Relaxed structures: Mo2SnS6

In Mo2SnS6, every Mo atom was replaced by W or Re. Each began in the structure of Mo2SnS6, and the atoms and the lattice relaxed within its symmetry.

Mo2SnS6 (P3m1), relaxed in rev-vdW-DF2 (VASP):
{"group": "P3m1", "cell": {"a": 3.316, "c": 18.185}, "sites": [["Mo", "1a", 0, 0, 0.0035], ["Mo", "1c", "2/3", "1/3", 0.3306], ["S", "1a", 0, 0, 0.5752], ["S", "1a", 0, 0, 0.758], ["S", "1b", "1/3", "2/3", 0.2469], ["S", "1b", "1/3", "2/3", 0.4142], ["S", "1c", "2/3", "1/3", 0.0871], ["S", "1c", "2/3", "1/3", 0.9197], ["Sn", "1b", "1/3", "2/3", 0.6667]]}

W2SnS6 (P3m1), relaxed in r2SCAN+D3(BJ) (VASP):
{"group": "P3m1", "cell": {"a": 3.302, "c": 18.451}, "sites": [["S", "1a", 0, 0, 0.5784], ["S", "1a", 0, 0, 0.7559], ["S", "1b", "1/3", "2/3", 0.2485], ["S", "1b", "1/3", "2/3", 0.413], ["S", "1c", "2/3", "1/3", 0.085], ["S", "1c", "2/3", "1/3", 0.9205], ["Sn", "1b", "1/3", "2/3", 0.6672], ["W", "1a", 0, 0, 0.0028], ["W", "1c", "2/3", "1/3", 0.3308]]}

W2SnS6 (P3m1), relaxed in rev-vdW-DF2 (VASP):
{"group": "P3m1", "cell": {"a": 3.31, "c": 18.348}, "sites": [["S", "1a", 0, 0, 0.5762], ["S", "1a", 0, 0, 0.7575], ["S", "1b", "1/3", "2/3", 0.2475], ["S", "1b", "1/3", "2/3", 0.4142], ["S", "1c", "2/3", "1/3", 0.0863], ["S", "1c", "2/3", "1/3", 0.9196], ["Sn", "1b", "1/3", "2/3", 0.6669], ["W", "1a", 0, 0, 0.003], ["W", "1c", "2/3", "1/3", 0.3308]]}

Re2SnS6 (P3m1), unstable to distortion according to a learned potential, relaxed in rev-vdW-DF2 (VASP):
{"group": "P3m1", "cell": {"a": 3.385, "c": 17.554}, "sites": [["Re", "1a", 0, 0, 0.006], ["Re", "1c", "2/3", "1/3", 0.3303], ["S", "1a", 0, 0, 0.5697], ["S", "1a", 0, 0, 0.7588], ["S", "1b", "1/3", "2/3", 0.2493], ["S", "1b", "1/3", "2/3", 0.4118], ["S", "1c", "2/3", "1/3", 0.0871], ["S", "1c", "2/3", "1/3", 0.9245], ["Sn", "1b", "1/3", "2/3", 0.6644]]}
